Relaxed structures: Y3Ag2

Films of Y3Ag2 with (100) faces were cut to different thicknesses. Each has the bulk's composition, and bare surfaces. The in-plane lattice was held at the bulk's, and all atoms relaxed.

The (100) surface of Y3Ag2 (P4/mbm), 4.2 Å film, relaxed in PBE (GPAW):
5
Lattice="8.341 0 0 0 3.7649 0 0 0 15.7768" pbc="T T F"
Y 2.907 1.882 6.691
Ag 5.42 0 6.794
Y 0 0 7.888
Ag 2.92 0 8.983
Y 5.434 1.882 9.086

The (100) surface of Y3Ag2 (P4/mbm), 8.3 Å film, relaxed in PBE (GPAW):
10
Lattice="8.341 0 0 0 3.7649 0 0 0 19.9473" pbc="T T F"
Y 2.8 1.882 6.861
Ag 5.272 0 6.994
Y 8.259 0 7.766
Ag 3.155 0 9.091
Y 5.537 1.882 9.451
Y 1.366 1.882 10.497
Ag 7.326 0 10.856
Y 4.089 0 12.182
Ag 1.101 0 12.953
Y 6.97 1.882 13.086

The (100) surface of Y3Ag2 (P4/mbm), 12.5 Å film, relaxed in PBE (GPAW):
15
Lattice="8.341 0 0 0 3.7649 0 0 0 24.1177" pbc="T T F"
Ag 5.257 0 6.921
Y 2.809 1.882 6.993
Y 8.273 0 7.518
Ag 3.196 0 9.18
Y 5.79 1.882 9.257
Y 1.103 1.882 10.395
Ag 7.184 0 11.152
Y 4.17 0 12.059
Ag 1.157 0 12.966
Y 7.238 1.882 13.723
Ag 5.145 0 14.938
Y 2.551 1.882 14.861
Y 0.068 0 16.6
Y 5.532 1.882 17.124
Ag 3.084 0 17.197
